Relaxed structures: InAlAsSb

The amount of Si in InAlAsSb was varied, by putting it in place of one As atom in cells of 28 and 16 atoms. In each cell the atoms and the lattice relaxed.

InAlAsSb (R3m), relaxed in LDA (CP2K):
{"group": "R3m", "cell": {"a": 3.87, "c": 20.691}, "sites": [["Al", "3a", 0, 0, 0.989], ["As", "3a", 0, 0, 0.2608], ["In", "3a", 0, 0, 0.508], ["Sb", "3a", 0, 0, 0.7422]]}

Si substituting for As in InAlAsSb (R3m), 14.3% Si, relaxed in r2SCAN (VASP):
{"group": "R3", "cell": {"a": 10.361, "c": 20.894}, "sites": [["Al", "3a", 0, 0, 0.4381], ["Al", "9b", 0.0454, 0.8064, 0.1078], ["Al", "9b", 0.1415, 0.4288, 0.4413], ["As", "9b", 0.045, 0.8101, 0.8353], ["As", "9b", 0.1454, 0.4313, 0.1675], ["In", "3a", 0, 0, 0.9233], ["In", "9b", 0.0484, 0.8113, 0.5884], ["In", "9b", 0.1518, 0.4401, 0.9173], ["Sb", "3a", 0, 0, 0.6873], ["Sb", "9b", 0.0482, 0.8062, 0.3538], ["Sb", "9b", 0.1312, 0.4258, 0.6845], ["Si", "3a", 0, 0, 0.1637]]}

Si substituting for As in InAlAsSb (R3m), 14.3% Si, relaxed in PBEsol (VASP):
{"group": "R3", "cell": {"a": 10.279, "c": 20.863}, "sites": [["Al", "3a", 0, 0, 0.2769], ["Al", "9b", 0.0455, 0.2377, 0.9393], ["Al", "9b", 0.1377, 0.7095, 0.2741], ["As", "9b", 0.049, 0.2361, 0.2135], ["As", "9b", 0.1434, 0.7111, 0.5446], ["In", "3a", 0, 0, 0.7907], ["In", "9b", 0.0447, 0.2259, 0.464], ["In", "9b", 0.1461, 0.7161, 0.793], ["Sb", "3a", 0, 0, 0.0261], ["Sb", "9b", 0.0386, 0.2407, 0.6958], ["Sb", "9b", 0.1405, 0.7166, 0.0274], ["Si", "3a", 0, 0, 0.5513]]}

Si substituting for As in InAlAsSb (R3m), 14.3% Si, relaxed in LDA (CP2K):
{"group": "R3", "cell": {"a": 10.243, "c": 20.592}, "sites": [["Al", "3a", 0, 0, 0.5622], ["Al", "9b", 0.0456, 0.238, 0.2258], ["Al", "9b", 0.1393, 0.711, 0.5598], ["As", "9b", 0.0482, 0.2361, 0.4989], ["As", "9b", 0.1431, 0.7115, 0.831], ["In", "3a", 0, 0, 0.0774], ["In", "9b", 0.0454, 0.2275, 0.7491], ["In", "9b", 0.1448, 0.7152, 0.0786], ["Sb", "3a", 0, 0, 0.3121], ["Sb", "9b", 0.04, 0.2396, 0.9814], ["Sb", "9b", 0.1405, 0.7156, 0.3128], ["Si", "3a", 0, 0, 0.8359]]}

Si substituting for As in InAlAsSb (R3m), 25% Si, relaxed in r2SCAN (VASP):
{"group": "R3m", "cell": {"a": 7.882, "c": 20.569}, "sites": [["Al", "3a", 0, 0, 0.5161], ["Al", "9b", 0.0116, 0.5058, 0.5105], ["As", "9b", 0.1688, 0.3375, 0.5749], ["In", "3a", 0, 0, 0.997], ["In", "9b", 0.0201, 0.51, 0.9892], ["Sb", "3a", 0, 0, 0.7493], ["Sb", "9b", 0.1687, 0.3374, 0.094], ["Si", "3a", 0, 0, 0.2317]]}

Si substituting for As in InAlAsSb (R3m), 25% Si, relaxed in PBEsol (VASP):
{"group": "R3m", "cell": {"a": 7.819, "c": 20.465}, "sites": [["Al", "3a", 0, 0, 0.9777], ["Al", "9b", 0.182, 0.3639, 0.3257], ["As", "9b", 0.0079, 0.504, 0.2539], ["In", "3a", 0, 0, 0.497], ["In", "9b", 0.1853, 0.3705, 0.8467], ["Sb", "3a", 0, 0, 0.7553], ["Sb", "9b", 0.0118, 0.5059, 0.736], ["Si", "3a", 0, 0, 0.2833]]}

Si substituting for As in InAlAsSb (R3m), 25% Si, relaxed in LDA (CP2K):
{"group": "R3m", "cell": {"a": 7.787, "c": 20.262}, "sites": [["Al", "3a", 0, 0, 0.4814], ["Al", "9b", 0.1765, 0.353, 0.8247], ["As", "9b", 0.0061, 0.5031, 0.7564], ["In", "3a", 0, 0, 0.0004], ["In", "9b", 0.1801, 0.3602, 0.345], ["Sb", "3a", 0, 0, 0.2526], ["Sb", "9b", 0.0074, 0.5037, 0.2377], ["Si", "3a", 0, 0, 0.7741]]}
